Relaxed structures: SnPbGeSi

Biaxial strain was applied to SnPbGeSi in the (001) plane. Positive strain is tensile. Indices refer to the conventional cell of the ordered crystal (Pmm2). On the tetragonal axes of the simpler crystal in which Pb and Sn aren't told apart, (001) is of the type {001}. The atoms and the rest of the lattice relaxed, so that the only stress is the imposed one.

SnPbGeSi (Pmm2), relaxed in PBEsol (VASP):
{"group": "Pmm2", "cell": {"a": 4.343, "b": 4.349, "c": 18.484}, "sites": [["Ge", "1a", 0, 0, 0.1642], ["Ge", "1a", 0, 0, 0.4976], ["Ge", "1a", 0, 0, 0.8409], ["Pb", "1b", 0, 0.5, 0.585], ["Pb", "1c", 0.5, 0, 0.4101], ["Pb", "1c", 0.5, 0, 0.7531], ["Si", "1d", 0.5, 0.5, 0.0026], ["Si", "1d", 0.5, 0.5, 0.3257], ["Si", "1d", 0.5, 0.5, 0.6693], ["Sn", "1b", 0, 0.5, 0.2466], ["Sn", "1b", 0, 0.5, 0.923], ["Sn", "1c", 0.5, 0, 0.0818]]}

SnPbGeSi (Pmm2), -3% biaxial strain in the (001) plane, relaxed in PBEsol (VASP):
{"group": "Pmm2", "cell": {"a": 4.213, "b": 4.219, "c": 19.029}, "sites": [["Ge", "1a", 0, 0, 0.1642], ["Ge", "1a", 0, 0, 0.4975], ["Ge", "1a", 0, 0, 0.841], ["Pb", "1b", 0, 0.5, 0.585], ["Pb", "1c", 0.5, 0, 0.41], ["Pb", "1c", 0.5, 0, 0.7532], ["Si", "1d", 0.5, 0.5, 0.0027], ["Si", "1d", 0.5, 0.5, 0.3256], ["Si", "1d", 0.5, 0.5, 0.6694], ["Sn", "1b", 0, 0.5, 0.2465], ["Sn", "1b", 0, 0.5, 0.923], ["Sn", "1c", 0.5, 0, 0.0819]]}

SnPbGeSi (Pmm2), -1.5% biaxial strain in the (001) plane, relaxed in PBEsol (VASP):
{"group": "Pmm2", "cell": {"a": 4.278, "b": 4.284, "c": 18.752}, "sites": [["Ge", "1a", 0, 0, 0.1642], ["Ge", "1a", 0, 0, 0.4975], ["Ge", "1a", 0, 0, 0.8409], ["Pb", "1b", 0, 0.5, 0.585], ["Pb", "1c", 0.5, 0, 0.4101], ["Pb", "1c", 0.5, 0, 0.7532], ["Si", "1d", 0.5, 0.5, 0.0026], ["Si", "1d", 0.5, 0.5, 0.3257], ["Si", "1d", 0.5, 0.5, 0.6693], ["Sn", "1b", 0, 0.5, 0.2466], ["Sn", "1b", 0, 0.5, 0.923], ["Sn", "1c", 0.5, 0, 0.0819]]}

SnPbGeSi (Pmm2), +1.5% biaxial strain in the (001) plane, relaxed in PBEsol (VASP):
{"group": "Pmm2", "cell": {"a": 4.408, "b": 4.414, "c": 18.22}, "sites": [["Ge", "1a", 0, 0, 0.1642], ["Ge", "1a", 0, 0, 0.4975], ["Ge", "1a", 0, 0, 0.8409], ["Pb", "1b", 0, 0.5, 0.585], ["Pb", "1c", 0.5, 0, 0.4101], ["Pb", "1c", 0.5, 0, 0.7531], ["Si", "1d", 0.5, 0.5, 0.0026], ["Si", "1d", 0.5, 0.5, 0.3257], ["Si", "1d", 0.5, 0.5, 0.6693], ["Sn", "1b", 0, 0.5, 0.2466], ["Sn", "1b", 0, 0.5, 0.923], ["Sn", "1c", 0.5, 0, 0.0818]]}

SnPbGeSi (Pmm2), +3% biaxial strain in the (001) plane, relaxed in PBEsol (VASP):
{"group": "Pmm2", "cell": {"a": 4.473, "b": 4.48, "c": 17.942}, "sites": [["Ge", "1a", 0, 0, 0.1642], ["Ge", "1a", 0, 0, 0.4975], ["Ge", "1a", 0, 0, 0.841], ["Pb", "1b", 0, 0.5, 0.585], ["Pb", "1c", 0.5, 0, 0.4101], ["Pb", "1c", 0.5, 0, 0.7531], ["Si", "1d", 0.5, 0.5, 0.0027], ["Si", "1d", 0.5, 0.5, 0.3257], ["Si", "1d", 0.5, 0.5, 0.6693], ["Sn", "1b", 0, 0.5, 0.2466], ["Sn", "1b", 0, 0.5, 0.9231], ["Sn", "1c", 0.5, 0, 0.0818]]}

SnPbGeSi (Pmm2), +3% biaxial strain in the (001) plane, other dimensions held, relaxed in PBEsol (VASP):
{"group": "Pmm2", "cell": {"a": 4.473, "b": 4.48, "c": 18.484}, "sites": [["Ge", "1a", 0, 0, 0.1641], ["Ge", "1a", 0, 0, 0.4974], ["Ge", "1a", 0, 0, 0.8412], ["Pb", "1b", 0, 0.5, 0.585], ["Pb", "1c", 0.5, 0, 0.4099], ["Pb", "1c", 0.5, 0, 0.7533], ["Si", "1d", 0.5, 0.5, 0.0027], ["Si", "1d", 0.5, 0.5, 0.3254], ["Si", "1d", 0.5, 0.5, 0.6694], ["Sn", "1b", 0, 0.5, 0.2464], ["Sn", "1b", 0, 0.5, 0.9232], ["Sn", "1c", 0.5, 0, 0.0818]]}
